Crystal record: Ti4FeNi3 (P4/mmm)

This crystal was built from Ti4FePd3 (P4/mmm) by replacing Pd by Ni.

r2SCAN: meta-GGA DFT (VASP), gave the structure
PBEsol: plane-wave DFT (VASP), relaxed for itself
SevenNet-0: machine-learned potential, relaxed for itself

Computing times, on virtual CPUs of a shared AMD EPYC server
Method | k-points | One run
r2SCAN (VASP) | 12×12×3 | 2.9 min on 8 CPUs
PBEsol (VASP) | 12×12×3 | 2.7 min on 2 CPUs
TM (VASP) | 12×12×3 | 11 min on 2 CPUs
SevenNet-0 | n/a | under 1 s on 1 CPU
One run is the wall time to compute the 8-atom cell from scratch, at fixed geometry with those k-points, plus any analysis of its bands, orbitals and charges, which differs between methods.

The cell's proportions changed by 23% as it relaxed. A machine-learned potential finds that this structure, once disturbed, distorts and gains at least 8 meV per atom. The properties listed below are for a state with no moment on Fe or Ni. The density of states is a broadened average over interpolated bands, and can be 20% or more from the value at the Fermi level itself.

Tetragonal, P4/mmm (No. 123), with a = 2.951 Å, c = 12.124 Å
Ti 2g (0, 0, 0.1213), 2g (0, 0, 0.3730)
Fe 1c (1/2, 1/2, 0)
Ni 1d (1/2, 1/2, 1/2), 2h (1/2, 1/2, 0.2436)

Property | r2SCAN | PBEsol | SevenNet-0
Formation energy (eV/atom) | −0.311 | −0.392 | −0.444
Volume per atom (Å³) | 13.20 | 12.90 | 13.43
Bulk modulus (GPa) | n/a | n/a | 182
Density of states at E_F (states/eV per atom) | 1.09 | 1.20 | n/a

It has no band gap in r2SCAN, and the states at the Fermi level are mainly Ti d and Ni d. The force field EAM disagrees on the bulk modulus, giving 132 GPa.

At 0 K, SevenNet-0 finds it unstable, with imaginary vibration in a supercell of 32 atoms (down to 67i cm⁻¹).